Relaxed structures: GaAlAsBi

Biaxial strain was applied to GaAlAsBi in the (001) plane. Positive strain is tensile. Indices refer to the conventional cell of the ordered crystal (I212121). On the tetragonal axes of the simpler crystal in which Al and Ga aren't told apart, (001) is of the type {001}. The atoms and the rest of the lattice relaxed, so that the only stress is the imposed one.

GaAlAsBi (I212121), -2% biaxial strain in the (001) plane, relaxed in r2SCAN (VASP):
{"group": "I2_12_12_1", "cell": {"a": 5.897, "b": 5.902, "c": 12.153}, "sites": [["Al", "4b", 0.25, 0.0381, 0], ["As", "4c", 0, 0.25, 0.1256], ["Bi", "4c", 0, 0.25, 0.6239], ["Ga", "4a", 0.2173, 0.5, 0.25]]}

GaAlAsBi (I212121), -2% biaxial strain in the (001) plane, relaxed in PBEsol (VASP):
{"group": "I2_12_12_1", "cell": {"a": 5.891, "b": 5.896, "c": 12.149}, "sites": [["Al", "4b", 0.25, 0.0387, 0], ["As", "4c", 0, 0.25, 0.1262], ["Bi", "4c", 0, 0.25, 0.6239], ["Ga", "4a", 0.2175, 0.5, 0.25]]}

GaAlAsBi (I212121), -2% biaxial strain in the (001) plane, relaxed in LDA (CP2K):
{"group": "I2_12_12_1", "cell": {"a": 5.829, "b": 5.83, "c": 12.032}, "sites": [["Al", "4b", 0.25, 0.0364, 0], ["As", "4c", 0, 0.25, 0.1257], ["Bi", "4c", 0, 0.25, 0.6241], ["Ga", "4a", 0.2185, 0.5, 0.25]]}

GaAlAsBi (I212121), -1% biaxial strain in the (001) plane, relaxed in r2SCAN (VASP):
{"group": "I2_12_12_1", "cell": {"a": 5.957, "b": 5.963, "c": 12.042}, "sites": [["Al", "4b", 0.25, 0.0377, 0], ["As", "4c", 0, 0.25, 0.1255], ["Bi", "4c", 0, 0.25, 0.6238], ["Ga", "4a", 0.2175, 0.5, 0.25]]}

GaAlAsBi (I212121), -1% biaxial strain in the (001) plane, relaxed in PBEsol (VASP):
{"group": "I2_12_12_1", "cell": {"a": 5.952, "b": 5.956, "c": 12.033}, "sites": [["Al", "4b", 0.25, 0.0383, 0], ["As", "4c", 0, 0.25, 0.1261], ["Bi", "4c", 0, 0.25, 0.6239], ["Ga", "4a", 0.2176, 0.5, 0.25]]}

GaAlAsBi (I212121), -1% biaxial strain in the (001) plane, relaxed in LDA (CP2K):
{"group": "I2_12_12_1", "cell": {"a": 5.889, "b": 5.89, "c": 11.921}, "sites": [["Al", "4b", 0.25, 0.036, 0], ["As", "4c", 0, 0.25, 0.1256], ["Bi", "4c", 0, 0.25, 0.624], ["Ga", "4a", 0.2186, 0.5, 0.25]]}

GaAlAsBi (I212121), +1% biaxial strain in the (001) plane, relaxed in r2SCAN (VASP):
{"group": "I2_12_12_1", "cell": {"a": 6.077, "b": 6.083, "c": 11.816}, "sites": [["Al", "4b", 0.25, 0.0373, 0], ["As", "4c", 0, 0.25, 0.1253], ["Bi", "4c", 0, 0.25, 0.6236], ["Ga", "4a", 0.2179, 0.5, 0.25]]}

GaAlAsBi (I212121), +1% biaxial strain in the (001) plane, relaxed in PBEsol (VASP):
{"group": "I2_12_12_1", "cell": {"a": 6.072, "b": 6.076, "c": 11.785}, "sites": [["Al", "4b", 0.25, 0.0377, 0], ["As", "4c", 0, 0.25, 0.1259], ["Bi", "4c", 0, 0.25, 0.6237], ["Ga", "4a", 0.2178, 0.5, 0.25]]}

GaAlAsBi (I212121), +1% biaxial strain in the (001) plane, relaxed in LDA (CP2K):
{"group": "I2_12_12_1", "cell": {"a": 6.008, "b": 6.009, "c": 11.696}, "sites": [["Al", "4b", 0.25, 0.0355, 0], ["As", "4c", 0, 0.25, 0.1254], ["Bi", "4c", 0, 0.25, 0.6239], ["Ga", "4a", 0.2188, 0.5, 0.25]]}

GaAlAsBi (I212121), +2% biaxial strain in the (001) plane, relaxed in r2SCAN (VASP):
{"group": "I2_12_12_1", "cell": {"a": 6.137, "b": 6.143, "c": 11.704}, "sites": [["Al", "4b", 0.25, 0.0372, 0], ["As", "4c", 0, 0.25, 0.1252], ["Bi", "4c", 0, 0.25, 0.6234], ["Ga", "4a", 0.2181, 0.5, 0.25]]}

GaAlAsBi (I212121), +2% biaxial strain in the (001) plane, relaxed in PBEsol (VASP):
{"group": "I2_12_12_1", "cell": {"a": 6.132, "b": 6.136, "c": 11.66}, "sites": [["Al", "4b", 0.25, 0.0375, 0], ["As", "4c", 0, 0.25, 0.1258], ["Bi", "4c", 0, 0.25, 0.6236], ["Ga", "4a", 0.2179, 0.5, 0.25]]}

GaAlAsBi (I212121), +2% biaxial strain in the (001) plane, relaxed in LDA (CP2K):
{"group": "I2_12_12_1", "cell": {"a": 6.067, "b": 6.068, "c": 11.579}, "sites": [["Al", "4b", 0.25, 0.0352, 0], ["As", "4c", 0, 0.25, 0.1252], ["Bi", "4c", 0, 0.25, 0.6238], ["Ga", "4a", 0.2189, 0.5, 0.25]]}

GaAlAsBi (I212121), +2% biaxial strain in the (001) plane, other dimensions held, relaxed in r2SCAN (VASP):
{"group": "I2_12_12_1", "cell": {"a": 6.137, "b": 6.143, "c": 11.929}, "sites": [["Al", "4b", 0.25, 0.0372, 0], ["As", "4c", 0, 0.25, 0.1251], ["Bi", "4c", 0, 0.25, 0.6236], ["Ga", "4a", 0.2181, 0.5, 0.25]]}

GaAlAsBi (I212121), +2% biaxial strain in the (001) plane, other dimensions held, relaxed in PBEsol (VASP):
{"group": "I2_12_12_1", "cell": {"a": 6.132, "b": 6.136, "c": 11.908}, "sites": [["Al", "4b", 0.25, 0.0375, 0], ["As", "4c", 0, 0.25, 0.1257], ["Bi", "4c", 0, 0.25, 0.6238], ["Ga", "4a", 0.2179, 0.5, 0.25]]}

GaAlAsBi (I212121), +2% biaxial strain in the (001) plane, other dimensions held, relaxed in LDA (CP2K):
{"group": "I2_12_12_1", "cell": {"a": 6.067, "b": 6.068, "c": 11.807}, "sites": [["Al", "4b", 0.25, 0.0353, 0], ["As", "4c", 0, 0.25, 0.1253], ["Bi", "4c", 0, 0.25, 0.624], ["Ga", "4a", 0.2189, 0.5, 0.25]]}
